Relaxed structures: SnGe2

Films of SnGe2 with (100) faces were cut to different thicknesses. Hydrogen caps every broken bond. Indices refer to the conventional cell of the ordered crystal (C2/m). On the cubic axes of the simpler crystal in which Ge and Sn aren't told apart, (100) is of the type {110}. The in-plane lattice was held at the bulk's, and all atoms relaxed.

SnGe2 (C2/m), relaxed in PBEsol (GPAW):
{"group": "C2/m", "cell": {"a": 13.945, "b": 4.217, "c": 5.983, "beta": 115.15}, "sites": [["Ge", "4i", 0.0845, 0.5, 0.6872], ["Ge", "4i", 0.2443, 0.5, 0.6081], ["Sn", "4i", 0.0912, 0, 0.9551]]}

The (100) surface of SnGe2 (C2/m), 6.3 Å film, hydrogen-capped, relaxed in PBEsol (GPAW):
10
Lattice="5.9834 0 0 0 4.2173 0 0 0 19.8765" pbc="T T F"
H 5.895 0 6.432
H 3.249 2.109 6.67
Sn 0.825 0 7.9
Ge 2.352 2.109 7.954
Ge 5.159 0 9.945
Ge 3.788 2.109 9.932
Ge 0.611 0 11.922
Sn 2.138 2.109 11.977
H 5.698 0 13.207
H 3.052 2.109 13.445

The (100) surface of SnGe2 (C2/m), 12.6 Å film, hydrogen-capped, relaxed in PBEsol (GPAW):
16
Lattice="5.9834 0 0 0 4.2173 0 0 0 26.1887" pbc="T T F"
H 5.837 0 6.511
H 3.203 2.109 6.602
Sn 0.823 0 7.946
Ge 2.351 2.109 7.917
Ge 3.789 2.109 9.893
Ge 5.156 0 10.006
Ge 0.591 0 12.026
Sn 2.152 2.109 11.953
Ge 5.335 0 14.162
Sn 3.774 2.109 14.235
Ge 0.771 0 16.183
Ge 2.137 2.109 16.295
Sn 5.103 0 18.242
Ge 3.575 2.109 18.271
H 2.723 2.109 19.587
H 0.09 0 19.678

The (100) surface of SnGe2 (C2/m), 18.9 Å film, hydrogen-capped, relaxed in PBEsol (GPAW):
22
Lattice="5.9834 0 0 0 4.2173 0 0 0 32.5009" pbc="T T F"
H 5.847 0 6.493
H 3.215 2.109 6.617
Sn 0.823 0 7.935
Ge 2.352 2.109 7.925
Ge 3.788 2.109 9.904
Ge 5.155 0 9.993
Ge 0.592 0 12.01
Sn 2.157 2.109 11.972
Ge 5.338 0 14.144
Sn 3.776 2.109 14.267
Ge 0.773 0 16.163
Ge 2.133 2.109 16.338
Sn 5.113 0 18.234
Ge 3.551 2.109 18.356
Sn 0.749 0 20.529
Ge 2.314 2.109 20.491
Ge 3.734 2.109 22.508
Ge 5.101 0 22.597
Ge 0.554 0 24.576
Sn 2.083 2.109 24.566
H 5.674 0 25.884
H 3.042 2.109 26.008
